FeAl6Ge2 (P-62m)

The starting structure is a calculated one from the Alexandria database (agm002249355).

Method
We optimised the atoms and lattice with plane-wave r2SCAN in our DFT code, keeping the symmetry. We then ran the hybrid HSE12 (our DFT code) on the result. For comparison we relaxed it with PBEsol (our DFT code) and the machine-learned potential PET-OMat-S.

Computing times, on virtual CPUs of a shared Intel Xeon server
Method | k-points | One run
r2SCAN (our DFT code) | 5×5×8 | 1.7 min on 1 CPU
r2SCAN (VASP) | 5×5×8 | not given
PBEsol (our DFT code) | 5×5×8 | 67 s on 1 CPU
v2-sregTM (VASP) | 5×5×8 | not given
r2SCAN+rVV10 (our DFT code) | 5×5×8 | 72 s on 1 CPU
HSE06 (our DFT code) | 5×5×8 | 7.6 min on 2 CPUs
HSE12 (our DFT code) | 5×5×8 | 9.1 min on 2 CPUs
PET-OMat-S | n/a | under 1 s on 1 CPU
PBEsol+DMFT (w2dynamics) | 10×6×6 | not given
One run is the wall time to compute the 9-atom cell from scratch, at fixed geometry with those k-points, plus any analysis of its bands, orbitals and charges, which differs between methods. DMFT's k-points and times are for primitive cells, which can have fewer atoms, and one run covers its bands and all the iterations of its loop.

The properties listed below are for a state with no moment on Fe. HSE12 tends to make a metal's bands too wide and its moments too large, so a GGA is often nearer to measurement. HSE12 is a refit of the screened hybrid HSE06, with more exact exchange. The density of states is a broadened average over interpolated bands, and can be 20% or more from the value at the Fermi level itself.

Structure
The crystal is hexagonal (P-62m). Its primitive cell in extended XYZ format, in Å:
9
Lattice="6.709 0 0 -3.3545 5.8102 0 0 0 3.6464" pbc="T T T"
Al 2.437 0 0
Al 2.136 3.7 0
Al -1.218 2.11 0
Al 5.091 0 1.823
Al 0.809 1.402 1.823
Al -2.545 4.409 1.823
Fe 0 0 0
Ge 0 3.873 1.823
Ge 3.355 1.937 1.823

Properties
Property | r2SCAN | PBEsol | PET-OMat-S | HSE12
Formation energy (eV/atom) | −0.027 | −0.147 | −0.095 | n/a
Volume per atom (Å³) | 15.79 | 15.72 | 16.17 | n/a
Bulk modulus (GPa) | n/a | 94 | 79 | n/a
Density of states at E_F (states/eV per atom) | 0.29 | 0.29 | n/a | 0.21
Shear modulus (GPa) | n/a | 53 | 22 | n/a
Debye temperature from elasticity (K) | n/a | 465 | 303 | n/a
Highest phonon at Γ (cm⁻¹) | n/a | 329 | 322 | n/a

It has no band gap in r2SCAN. It has none in HSE06 or HSE12 either. Dynamical mean-field theory (PBEsol+DMFT in w2dynamics; U = 6.6 eV and J = 0.82 eV on Fe d) describes the paramagnet at 600 K. Such results depend on U and J. The paramagnet is a Fermi liquid. It has a mass enhancement of 1.1 and no large unscreened d moment.

Stability
At 0 K, PBEsol finds no imaginary vibration at the zone centre.